Relaxed structures: Zn2ZrGe2

Films of Zn2ZrGe2 were cut with (001), (100) or (110) faces. Each has the bulk's composition, and bare surfaces. Indices refer to the conventional cell of the ordered crystal (Cmcm). The in-plane lattice was held at the bulk's, and all atoms relaxed.

Zn2ZrGe2 (Cmcm), relaxed in PBEsol:
{"group": "Cmcm", "cell": {"a": 3.802, "b": 22.328, "c": 3.806}, "sites": [["Ge", "4c", 0, 0.25, 0.75], ["Ge", "4c", 0, 0.3755, 0.25], ["Zn", "4c", 0, 0.0419, 0.75], ["Zn", "4c", 0, 0.4575, 0.75], ["Zr", "4c", 0, 0.1536, 0.25]]}

Zn2ZrGe2 (Cmcm), relaxed in r2SCAN+D3(BJ)-ATM:
{"group": "Cmcm", "cell": {"a": 3.8, "b": 22.62, "c": 3.803}, "sites": [["Ge", "4c", 0, 0.25, 0.25], ["Ge", "4c", 0, 0.3779, 0.75], ["Zn", "4c", 0, 0.0415, 0.25], ["Zn", "4c", 0, 0.4577, 0.25], ["Zr", "4c", 0, 0.1542, 0.75]]}

The (001) surface of Zn2ZrGe2 (Cmcm), 9.5 Å film, relaxed in r2SCAN:
25
Lattice="3.8126 0 0 -1.9063 11.3739 0 0 0 20.6122" pbc="T T F"
Zn 1.906 1.008 6.345
Ge 0 8.982 6.279
Ge 1.906 5.525 6.522
Zn 1.906 10.577 6.519
Zr 0 3.309 6.655
Ge 0 5.661 8.279
Zr 1.906 7.847 8.309
Ge 1.906 2.834 8.45
Zn 0 0.9 8.457
Zn 0 10.349 8.456
Zn 1.906 0.915 10.306
Zr 0 3.497 10.306
Ge 1.906 5.678 10.306
Ge 0 8.459 10.306
Zn 1.906 10.314 10.306
Zn 0 0.9 12.155
Ge 1.906 2.834 12.162
Zn 0 10.349 12.156
Ge 0 5.661 12.333
Zr 1.906 7.847 12.303
Zr 0 3.309 13.957
Ge 1.906 5.525 14.09
Zn 1.906 10.577 14.093
Zn 1.906 1.008 14.267
Ge 0 8.982 14.333

The (001) surface of Zn2ZrGe2 (Cmcm), 9.5 Å film, relaxed in PBEsol:
25
Lattice="3.8019 0 0 -1.9009 11.1639 0 0 0 20.6122" pbc="T T F"
Ge 0 8.721 6.304
Zn 1.901 0.979 6.391
Ge 1.901 5.439 6.516
Zn 1.901 10.351 6.53
Zr 0 3.263 6.656
Ge 0 5.574 8.294
Zr 1.901 7.726 8.338
Ge 1.901 2.856 8.441
Zn 0 0.899 8.455
Zn 0 10.151 8.457
Zn 1.901 0.918 10.306
Zr 0 3.417 10.306
Ge 1.901 5.574 10.306
Ge 0 8.254 10.306
Zn 1.901 10.128 10.306
Zn 0 0.899 12.157
Ge 1.901 2.856 12.171
Zn 0 10.151 12.155
Ge 0 5.574 12.318
Zr 1.901 7.726 12.275
Zr 0 3.263 13.956
Ge 1.901 5.439 14.096
Zn 1.901 10.351 14.082
Zn 1.901 0.979 14.221
Ge 0 8.721 14.308

The (001) surface of Zn2ZrGe2 (Cmcm), 9.5 Å film, relaxed in r2SCAN+D3(BJ)-ATM:
25
Lattice="3.7997 0 0 -1.8999 11.3097 0 0 0 20.6122" pbc="T T F"
Ge 0 8.919 6.286
Zn 1.9 0.998 6.355
Ge 1.9 5.5 6.527
Zn 1.9 10.517 6.528
Zr 0 3.29 6.653
Ge 0 5.629 8.287
Zr 1.9 7.808 8.317
Zn 0 0.897 8.463
Ge 1.9 2.818 8.45
Zn 0 10.293 8.459
Zn 1.9 0.912 10.306
Zr 0 3.472 10.306
Ge 1.9 5.646 10.306
Ge 0 8.41 10.306
Zn 1.9 10.261 10.306
Zn 0 0.897 12.149
Ge 1.9 2.818 12.162
Zn 0 10.293 12.153
Ge 0 5.629 12.325
Zr 1.9 7.808 12.295
Zr 0 3.29 13.959
Ge 1.9 5.5 14.085
Zn 1.9 10.517 14.084
Zn 1.9 0.998 14.257
Ge 0 8.919 14.326

The (100) surface of Zn2ZrGe2 (Cmcm), 7.6 Å film, relaxed in r2SCAN:
40
Lattice="3.8156 0 0 0 22.7478 0 0 0 18.7022" pbc="T T F"
Ge 0.954 2.461 6.021
Ge 2.862 20.287 6.021
Zn 2.862 0.882 6.262
Zn 0.954 21.866 6.262
Ge 2.862 6.007 6.548
Ge 0.954 16.741 6.548
Zn 2.862 10.466 6.619
Zn 0.954 12.282 6.619
Zr 0.954 8.202 6.86
Zr 2.862 14.545 6.86
Zr 2.862 3.557 8.054
Zr 0.954 19.191 8.054
Zn 0.954 1.006 8.161
Zn 2.862 21.742 8.161
Ge 0.954 5.777 8.287
Ge 2.862 16.971 8.287
Ge 2.862 8.501 8.742
Zn 0.954 10.448 8.704
Zn 2.862 12.299 8.704
Ge 0.954 14.246 8.742
Zn 2.862 0.925 9.999
Ge 0.954 2.873 9.96
Ge 2.862 19.875 9.96
Zn 0.954 21.822 9.999
Ge 2.862 5.597 10.415
Ge 0.954 17.151 10.415
Zn 2.862 10.368 10.541
Zn 0.954 12.38 10.541
Zr 0.954 7.817 10.649
Zr 2.862 14.931 10.649
Zr 2.862 3.172 11.842
Zr 0.954 19.576 11.842
Zn 0.954 0.908 12.083
Zn 2.862 21.84 12.083
Ge 0.954 5.367 12.154
Ge 2.862 17.381 12.154
Zn 0.954 10.492 12.441
Zn 2.862 12.256 12.441
Ge 2.862 8.913 12.682
Ge 0.954 13.835 12.682

The (100) surface of Zn2ZrGe2 (Cmcm), 7.6 Å film, relaxed in PBEsol:
40
Lattice="3.8058 0 0 0 22.3278 0 0 0 18.7022" pbc="T T F"
Ge 0.951 2.513 6.076
Ge 2.854 19.815 6.076
Zn 2.854 0.889 6.316
Zn 0.951 21.439 6.316
Ge 2.854 5.863 6.542
Ge 0.951 16.465 6.542
Zn 2.854 10.275 6.619
Zn 0.951 12.053 6.619
Zr 0.951 8.043 6.823
Zr 2.854 14.285 6.823
Zr 2.854 3.473 8.119
Zr 0.951 18.855 8.119
Zn 0.951 1.008 8.193
Zn 2.854 21.32 8.193
Ge 0.951 5.659 8.305
Ge 2.854 16.669 8.305
Ge 2.854 8.29 8.684
Zn 0.951 10.245 8.682
Zn 2.854 12.083 8.682
Ge 0.951 14.038 8.684
Zn 2.854 0.919 10.02
Ge 0.951 2.874 10.018
Ge 2.854 19.453 10.018
Zn 0.951 21.408 10.02
Ge 2.854 5.505 10.397
Ge 0.951 16.823 10.397
Zn 2.854 10.156 10.509
Zn 0.951 12.172 10.509
Zr 0.951 7.691 10.583
Zr 2.854 14.637 10.583
Zr 2.854 3.121 11.879
Zr 0.951 19.206 11.879
Zn 0.951 0.889 12.083
Zn 2.854 21.439 12.083
Ge 0.951 5.301 12.16
Ge 2.854 17.027 12.16
Zn 0.951 10.275 12.386
Zn 2.854 12.053 12.386
Ge 2.854 8.651 12.626
Ge 0.951 13.677 12.626

The (100) surface of Zn2ZrGe2 (Cmcm), 7.6 Å film, relaxed in r2SCAN+D3(BJ)-ATM:
40
Lattice="3.8036 0 0 0 22.6194 0 0 0 18.7022" pbc="T T F"
Ge 0.951 2.466 6.022
Ge 2.853 20.154 6.022
Zn 2.853 0.882 6.266
Zn 0.951 21.738 6.266
Ge 2.853 5.971 6.55
Ge 0.951 16.649 6.55
Zn 2.853 10.417 6.638
Zn 0.951 12.202 6.638
Zr 0.951 8.163 6.856
Zr 2.853 14.457 6.856
Zr 2.853 3.535 8.06
Zr 0.951 19.085 8.06
Zn 0.951 1.003 8.155
Zn 2.853 21.616 8.155
Ge 0.951 5.746 8.293
Ge 2.853 16.873 8.293
Ge 2.853 8.455 8.739
Zn 0.951 10.388 8.719
Zn 2.853 12.231 8.719
Ge 0.951 14.165 8.739
Zn 2.853 0.921 9.984
Ge 0.951 2.855 9.963
Ge 2.853 19.764 9.963
Zn 0.951 21.698 9.984
Ge 2.853 5.563 10.409
Ge 0.951 17.056 10.409
Zn 2.853 10.307 10.547
Zn 0.951 12.313 10.547
Zr 0.951 7.775 10.642
Zr 2.853 14.844 10.642
Zr 2.853 3.147 11.846
Zr 0.951 19.473 11.846
Zn 0.951 0.893 12.064
Zn 2.853 21.727 12.064
Ge 0.951 5.339 12.152
Ge 2.853 17.28 12.152
Zn 0.951 10.428 12.436
Zn 2.853 12.191 12.436
Ge 2.853 8.844 12.68
Ge 0.951 13.775 12.68

The (110) surface of Zn2ZrGe2 (Cmcm), 11.2 Å film, relaxed in r2SCAN:
30
Lattice="3.8156 0 0 0 11.5325 0 0 0 23.9242" pbc="T T F"
Ge 0.954 2.09 6.521
Zn 2.862 0.516 6.575
Ge 2.862 5.305 7.302
Zr 0.954 7.452 7.811
Zn 2.862 9.776 7.874
Zn 0.954 0.106 8.257
Zr 2.862 2.736 8.729
Ge 0.954 4.921 9.021
Ge 2.862 7.682 9.658
Zn 0.954 9.597 9.881
Zn 2.862 11.465 10.19
Ge 0.954 1.727 10.495
Ge 2.862 4.608 11.052
Zr 0.954 6.772 11.425
Zn 2.862 9.303 11.805
Zn 0.954 11.163 12.12
Zr 2.862 2.161 12.499
Ge 0.954 4.326 12.873
Ge 2.862 7.207 13.429
Zn 0.954 9.001 13.735
Zn 2.862 10.869 14.043
Ge 0.954 1.251 14.266
Ge 2.862 4.013 14.903
Zr 0.954 6.198 15.195
Zn 2.862 8.827 15.668
Zr 2.862 1.482 16.113
Zn 0.954 10.69 16.051
Ge 0.954 3.629 16.622
Zn 0.954 8.417 17.349
Ge 2.862 6.843 17.403

The (110) surface of Zn2ZrGe2 (Cmcm), 11.2 Å film, relaxed in PBEsol:
30
Lattice="3.8058 0 0 0 11.3246 0 0 0 23.9242" pbc="T T F"
Zn 2.854 0.615 6.604
Ge 0.951 2.236 6.588
Ge 2.854 5.18 7.283
Zr 0.951 7.319 7.791
Zn 2.854 9.632 7.859
Zn 0.951 0.173 8.282
Zr 2.854 2.666 8.812
Ge 0.951 4.824 9.045
Ge 2.854 7.481 9.618
Zn 0.951 9.415 9.874
Zn 2.854 11.259 10.193
Ge 0.951 1.732 10.546
Ge 2.854 4.531 11.047
Zr 0.951 6.675 11.402
Zn 2.854 9.139 11.781
Zn 0.951 10.958 12.143
Zr 2.854 2.098 12.522
Ge 0.951 4.242 12.878
Ge 2.854 7.041 13.379
Zn 0.951 8.838 13.732
Zn 2.854 10.682 14.051
Ge 0.951 1.291 14.307
Ge 2.854 3.948 14.88
Zr 0.951 6.106 15.113
Zn 2.854 8.599 15.643
Zr 2.854 1.453 16.134
Zn 0.951 10.465 16.065
Ge 0.951 3.592 16.641
Ge 2.854 6.536 17.336
Zn 0.951 8.158 17.32

The (110) surface of Zn2ZrGe2 (Cmcm), 11.2 Å film, relaxed in r2SCAN+D3(BJ)-ATM:
30
Lattice="3.8036 0 0 0 11.4681 0 0 0 23.9242" pbc="T T F"
Ge 0.951 2.101 6.535
Zn 2.853 0.518 6.587
Ge 2.853 5.271 7.306
Zr 0.951 7.417 7.81
Zn 2.853 9.73 7.889
Zn 0.951 0.118 8.274
Zr 2.853 2.715 8.746
Ge 0.951 4.895 9.032
Ge 2.853 7.637 9.657
Zn 0.951 9.543 9.891
Zn 2.853 11.4 10.198
Ge 0.951 1.719 10.506
Ge 2.853 4.583 11.053
Zr 0.951 6.74 11.422
Zn 2.853 9.252 11.802
Zn 0.951 11.099 12.122
Zr 2.853 2.144 12.502
Ge 0.951 4.301 12.871
Ge 2.853 7.164 13.418
Zn 0.951 8.951 13.726
Zn 2.853 10.809 14.033
Ge 0.951 1.246 14.268
Ge 2.853 3.989 14.892
Zr 0.951 6.169 15.178
Zn 2.853 8.766 15.65
Zn 0.951 10.621 16.035
Zr 2.853 1.466 16.114
Ge 0.951 3.613 16.618
Zn 0.951 8.366 17.338
Ge 2.853 6.783 17.389
